Relaxed structures: Ti6AlSiC4

In Ti6AlSiC4, every Ti atom was replaced by V, Zr or Hf. Each began in the structure of Ti6AlSiC4, and the atoms and the lattice relaxed within its symmetry.

V6AlSiC4 (P-6m2), relaxed in PBE (Quantum ESPRESSO):
{"group": "P-6m2", "cell": {"a": 2.92, "c": 17.499}, "sites": [["Al", "1a", 0, 0, 0], ["C", "2h", "1/3", "2/3", 0.1852], ["C", "2i", "2/3", "1/3", 0.3259], ["Si", "1b", 0, 0, 0.5], ["V", "2g", 0, 0, 0.2559], ["V", "2h", "1/3", "2/3", 0.3893], ["V", "2i", "2/3", "1/3", 0.1242]]}

Zr6AlSiC4 (P-6m2), held on the lattice of Ti6AlSiC4, relaxed in PBE (Quantum ESPRESSO):
{"group": "P-6m2", "cell": {"a": 3.077, "c": 18.172}, "sites": [["Al", "1a", 0, 0, 0], ["C", "2h", "1/3", "2/3", 0.1792], ["C", "2i", "2/3", "1/3", 0.3272], ["Si", "1b", 0, 0, 0.5], ["Zr", "2g", 0, 0, 0.2536], ["Zr", "2h", "1/3", "2/3", 0.3937], ["Zr", "2i", "2/3", "1/3", 0.1136]]}
